Computed properties of Ag12AlSiSb2 (Fmm2)

Ag12AlSiSb2 was derived from Ag6GaSb (Pmm2; itself made from Ag3Sn by substitution) by replacing Ga by Si, then replacing 50% of the Si by Al in an ordered pattern.

How was it computed?
Structure relaxed by PBEsol in the program VASP. Relaxed separately: the machine-learned potential PET-MAD-S 1.6.

Computing times, on virtual CPUs of a shared server
Method | k-points | One run
PBEsol (VASP) | 5×5×5 | 3.5 min on 2 CPUs
rSCAN (VASP) | 5×5×5 | 3.4 min on 8 CPUs
PET-MAD-S 1.6 | n/a | under 1 s on 1 CPU
One run is the wall time to compute the 16-atom cell from scratch, at fixed geometry with those k-points, plus any analysis of its bands, orbitals and charges, which differs between methods.

The density of states is a broadened average over interpolated bands, and can be 20% or more from the value at the Fermi level itself.

Where are the atoms?
The crystal is orthorhombic (Fmm2). Its primitive cell in extended XYZ format, in Å:
16
Lattice="-4.6631 0 -5.0722 4.6631 0 -5.0722 4.6631 -5.8941 0" pbc="T T T"
Al 0 0 -8.479
Si 0 0 -3.429
Ag 2.334 0 -6.83
Ag -2.334 0 -6.83
Ag 0 -2.948 -3.421
Ag 4.663 -2.946 -3.421
Ag 4.663 -4.485 -5.884
Ag 0 -4.48 -5.871
Ag 2.334 -4.486 -4.219
Ag 6.992 -4.486 -4.219
Ag 4.663 -1.415 -5.871
Ag 0 -1.409 -5.884
Ag 2.329 -1.408 -4.219
Ag -2.329 -1.408 -4.219
Sb 2.332 -2.947 -1.645
Sb 2.332 -2.947 -6.717

What is known of its stability?
At 0 K, PET-MAD-S 1.6 finds no imaginary vibration in a supercell of 64 atoms. In PBEsol it is unstable against its elements.

What does the calculation predict?
Formation energy (eV/atom): PBEsol gives 0.024, PET-MAD-S 1.6 gives 0.088
Volume per atom (Å³): PBEsol gives 17.43, PET-MAD-S 1.6 gives 18.11
Bulk modulus (GPa): PET-MAD-S 1.6 gives 89
Density of states within 0.4 eV of E_F (states/eV per atom): PBEsol gives 0.26

It has no band gap in PBEsol.